Computed properties of Rb2ZnAsH (P21/m)

The starting structure is a calculated one from the Alexandria database (agm005001947).

The geometry is from HSE06 (our DFT code, 420 eV cutoff) under symmetry constraints. Values from r2SCAN (our DFT code), r2SCAN+SOC (our DFT code) and the machine-learned potential PET-OMat-S follow a separate relaxation.

Computing times, on virtual CPUs of a shared AMD EPYC server
Method | k-points | One run
HSE06 (our DFT code) | 4×6×3 | 90 s on 2 CPUs
HSE06 (VASP) | 2×4×2 | not given
r2SCAN (our DFT code) | 4×6×3 | 56 s on 1 CPU
r2SCAN+SOC (our DFT code) | 4×6×3 | 73 s on 2 CPUs
HSE12s (VASP) | 2×4×2 | not given
PET-OMat-S | n/a | under 1 s on 1 CPU
One run is the wall time to compute the 10-atom cell from scratch, at fixed geometry with those k-points, plus any analysis of its bands, orbitals and charges, which differs between methods. Semilocal runs correct the energies, forces and stresses of HSE06 (VASP) and HSE12s (VASP) for a coarse k-mesh, and a single run's time leaves them out.

{"space_group": "P21/m (No. 11)", "abc_angstrom": [7.238, 4.236, 10.096], "angles": [90, 110.1, 90], "sites": [["H", "2e", 0.2086, 0.25, 0.1756], ["Zn", "2e", 0.4607, 0.25, 0.2441], ["As", "2e", 0.3615, 0.25, 0.7151], ["Rb", "2e", 0.1904, 0.75, 0.4075], ["Rb", "2e", 0.7779, 0.25, 0.0489]]}

Property | HSE06 | r2SCAN | r2SCAN+SOC | PET-OMat-S
Band gap (eV) | 2.23 | 1.92 | 1.92 | n/a
Formation energy (eV/atom) | −0.391 | −0.459 | −0.459 | −0.345
Volume per atom (Å³) | 29.07 | 28.55 | 28.55 | 29.64
Bulk modulus (GPa) | n/a | n/a | n/a | 17
Harmonic-mean electron mass (m_e) | n/a | 0.395 | n/a | n/a
Shear modulus (GPa) | n/a | n/a | n/a | 10

In HSE06 the gap is indirect. LDA in the program GPAW disagrees on the band gap, giving 1.31 eV.

At 0 K, PBEsol in our DFT code finds no imaginary vibration at the zone centre.